Relaxed structures: CsRbLi2Te2

In CsRbLi2Te2, a fraction x of the Cs atoms was replaced by K. Every composition used one cell of 12 atoms with 2 of these sites, and the atoms and the lattice relaxed.

CsRbLi2Te2 (P4mm), relaxed in rev-vdW-DF2 (VASP):
{"group": "P4mm", "cell": {"a": 4.97, "c": 8.109}, "sites": [["Cs", "1a", 0, 0, 0.0031], ["Li", "2c", 0, 0.5, 0.6568], ["Rb", "1b", 0.5, 0.5, 0.3257], ["Te", "1a", 0, 0, 0.474], ["Te", "1b", 0.5, 0.5, 0.8369]]}

CsRbLi2Te2 (P4mm), relaxed in optPBE-vdW (VASP):
{"group": "P4mm", "cell": {"a": 5.013, "c": 8.207}, "sites": [["Cs", "1a", 0, 0, 0.0038], ["Li", "2c", 0, 0.5, 0.6567], ["Rb", "1b", 0.5, 0.5, 0.3259], ["Te", "1a", 0, 0, 0.4747], ["Te", "1b", 0.5, 0.5, 0.8355]]}

CsRbLi2Te2 (P4mm), relaxed in r2SCAN+D4 (our DFT code):
{"group": "P4mm", "cell": {"a": 4.99, "c": 8.157}, "sites": [["Cs", "1a", 0, 0, 0.0022], ["Li", "2c", 0, 0.5, 0.6566], ["Rb", "1b", 0.5, 0.5, 0.3287], ["Te", "1a", 0, 0, 0.4749], ["Te", "1b", 0.5, 0.5, 0.8343]]}

CsKRb2Li4Te4 (I4mm), relaxed in PBEsol (our DFT code):
{"group": "I4mm", "cell": {"a": 6.911, "c": 15.827}, "sites": [["Cs", "2a", 0, 0, 0.5063], ["K", "2a", 0, 0, 0.9868], ["Li", "8c", 0.2465, 0.2465, 0.3295], ["Rb", "4b", 0, 0.5, 0.1618], ["Te", "2a", 0, 0, 0.2305], ["Te", "2a", 0, 0, 0.7425], ["Te", "4b", 0, 0.5, 0.4229]]}

CsKRb2Li4Te4 (I4mm), relaxed in rev-vdW-DF2 (VASP):
{"group": "I4mm", "cell": {"a": 6.959, "c": 15.907}, "sites": [["Cs", "2a", 0, 0, 0.5077], ["K", "2a", 0, 0, 0.9887], ["Li", "8c", 0.2466, 0.2466, 0.3294], ["Rb", "4b", 0, 0.5, 0.1605], ["Te", "2a", 0, 0, 0.229], ["Te", "2a", 0, 0, 0.7425], ["Te", "4b", 0, 0.5, 0.4233]]}

CsKRb2Li4Te4 (I4mm), relaxed in optPBE-vdW (VASP):
{"group": "I4mm", "cell": {"a": 7.018, "c": 16.072}, "sites": [["Cs", "2a", 0, 0, 0.508], ["K", "2a", 0, 0, 0.9887], ["Li", "8c", 0.2469, 0.2469, 0.3295], ["Rb", "4b", 0, 0.5, 0.1602], ["Te", "2a", 0, 0, 0.2295], ["Te", "2a", 0, 0, 0.743], ["Te", "4b", 0, 0.5, 0.4228]]}

CsKRb2Li4Te4 (I4mm), relaxed in r2SCAN+D4 (our DFT code):
{"group": "I4mm", "cell": {"a": 6.982, "c": 15.969}, "sites": [["Cs", "2a", 0, 0, 0.5078], ["K", "2a", 0, 0, 0.9867], ["Li", "8c", 0.2466, 0.2466, 0.3295], ["Rb", "4b", 0, 0.5, 0.1612], ["Te", "2a", 0, 0, 0.2299], ["Te", "2a", 0, 0, 0.7434], ["Te", "4b", 0, 0.5, 0.4227]]}

KRbLi2Te2 (P4mm), relaxed in rev-vdW-DF2 (VASP):
{"group": "P4mm", "cell": {"a": 4.865, "c": 7.812}, "sites": [["K", "1b", 0.5, 0.5, 0.9921], ["Li", "2c", 0, 0.5, 0.6602], ["Rb", "1a", 0, 0, 0.3191], ["Te", "1a", 0, 0, 0.8552], ["Te", "1b", 0.5, 0.5, 0.4665]]}

KRbLi2Te2 (P4mm), relaxed in optPBE-vdW (VASP):
{"group": "P4mm", "cell": {"a": 4.905, "c": 7.883}, "sites": [["K", "1a", 0, 0, 0.9924], ["Li", "2c", 0, 0.5, 0.6603], ["Rb", "1b", 0.5, 0.5, 0.3183], ["Te", "1a", 0, 0, 0.4676], ["Te", "1b", 0.5, 0.5, 0.8545]]}

KRbLi2Te2 (P4mm), relaxed in r2SCAN+D4 (our DFT code):
{"group": "P4mm", "cell": {"a": 4.881, "c": 7.821}, "sites": [["K", "1b", 0.5, 0.5, 0.9898], ["Li", "2c", 0, 0.5, 0.6603], ["Rb", "1a", 0, 0, 0.3202], ["Te", "1a", 0, 0, 0.8543], ["Te", "1b", 0.5, 0.5, 0.4683]]}
